Relaxed structures: TiCo3

In TiCo3, one Ti atom in 8 was replaced by Pb or Bi. All runs used one cell of 32 atoms, in which the atoms and the lattice relaxed.

Pb substituting for Ti in TiCo3 (Pm-3m), 1 in 8, spin-polarized, relaxed in r2SCAN (doubtful):
{"group": "Pm-3m", "cell": {"a": 7.224}, "sites": [["Co", "12i", 0, 0.2576, 0.2576], ["Co", "12j", 0.2509, 0.2509, 0.5], ["Pb", "1a", 0, 0, 0], ["Ti", "1b", 0.5, 0.5, 0.5], ["Ti", "3c", 0, 0.5, 0.5], ["Ti", "3d", 0, 0, 0.5]]}

Pb substituting for Ti in TiCo3 (Pm-3m), 1 in 8, spin-polarized, relaxed in PBEsol:
{"group": "Pm-3m", "cell": {"a": 7.153}, "sites": [["Co", "12i", 0, 0.2575, 0.2575], ["Co", "12j", 0.2504, 0.2504, 0.5], ["Pb", "1a", 0, 0, 0], ["Ti", "1b", 0.5, 0.5, 0.5], ["Ti", "3c", 0, 0.5, 0.5], ["Ti", "3d", 0, 0, 0.5]]}

Bi substituting for Ti in TiCo3 (Pm-3m), 1 in 8, spin-polarized, relaxed in r2SCAN (doubtful):
{"group": "Pm-3m", "cell": {"a": 7.238}, "sites": [["Bi", "1a", 0, 0, 0], ["Co", "12i", 0, 0.2583, 0.2583], ["Co", "12j", 0.2511, 0.2511, 0.5], ["Ti", "1b", 0.5, 0.5, 0.5], ["Ti", "3c", 0, 0.5, 0.5], ["Ti", "3d", 0, 0, 0.5]]}

Bi substituting for Ti in TiCo3 (Pm-3m), 1 in 8, spin-polarized, relaxed in PBEsol:
{"group": "Pm-3m", "cell": {"a": 7.149}, "sites": [["Bi", "1a", 0, 0, 0], ["Co", "12i", 0, 0.2577, 0.2577], ["Co", "12j", 0.2504, 0.2504, 0.5], ["Ti", "1b", 0.5, 0.5, 0.5], ["Ti", "3c", 0, 0.5, 0.5], ["Ti", "3d", 0, 0, 0.5]]}
